Crystal record: Ta2Nb3VC6 (P3m1)

The starting structure is that of TaC (Fm-3m), with 1/2 of the Ta replaced by Nb and 1/6 of the Ta replaced by V in one ordered arrangement.

Our DFT code relaxed the cell in r2SCAN, with our DFT code's soft PAW datasets, plane waves to 500 eV, Gaussian smearing of 0.1 eV. That geometry also served for the hybrid HSE06 (our DFT code). A copy was also relaxed with PBEsol (our DFT code) and the machine-learned potential MACE-MPA-0.

Computing times, on virtual CPUs of a shared AMD EPYC server
Method | k-points | One run
r2SCAN (our DFT code) | 12×12×2 | 70 s on 1 CPU
PBEsol (our DFT code) | 12×12×2 | 36 s on 1 CPU
v2-sregTM (VASP) | 12×12×2 | not given
SCAN (VASP) | 12×12×2 | not given
HSE06 (our DFT code) | 11×11×2 | 77 s on 4 CPUs
HSEsol (our DFT code) | 11×11×2 | 67 s on 4 CPUs
MACE-MPA-0 | n/a | under 1 s on 1 CPU
One run is the wall time to compute the 12-atom cell from scratch, at fixed geometry with those k-points, plus any analysis of its bands, orbitals and charges, which differs between methods.

The formation energy's elemental references include diamond-cubic C. HSE06 tends to make a metal's bands too wide and its moments too large, so a GGA is often nearer to measurement. The density of states is a broadened average over interpolated bands, and can be 20% or more from the value at the Fermi level itself.

The crystal is trigonal (P3m1). Its primitive cell in fractional coordinates:
a, b, c = 3.136, 3.136, 15.268 Å; α, β, γ = 90°, 90°, 120°
C 0.6667 0.3333 0.0747
C 0 0 0.2442
C 0.3333 0.6667 0.4152
C 0.6667 0.3333 0.5869
C 0 0 0.7557
C 0.3333 0.6667 0.9231
V 0 0 0.9999
Nb 0.3333 0.6667 0.1581
Nb 0.6667 0.3333 0.3306
Nb 0 0 0.5003
Ta 0.3333 0.6667 0.6697
Ta 0.6667 0.3333 0.8417

At 0 K, MACE-MPA-0 finds no imaginary vibration in a supercell of 48 atoms.

Property | r2SCAN | HSE06 | PBEsol | MACE-MPA-0
Formation energy (eV/atom) | −0.674 | n/a | −0.615 | −0.540
Volume per atom (Å³) | 10.84 | n/a | 10.63 | 10.97
Bulk modulus (GPa) | n/a | n/a | 326 | 333
Density of states within 0.4 eV of E_F (states/eV per atom) | 0.37 | 0.30 | 0.38 | n/a
Shear modulus (GPa) | n/a | n/a | 217 | 190
Debye temperature from elasticity (K) | n/a | n/a | 701 | 661

It has no band gap in r2SCAN, and the states at the Fermi level are mainly Nb d, V d and C p. It has none in HSE06 or HSEsol either.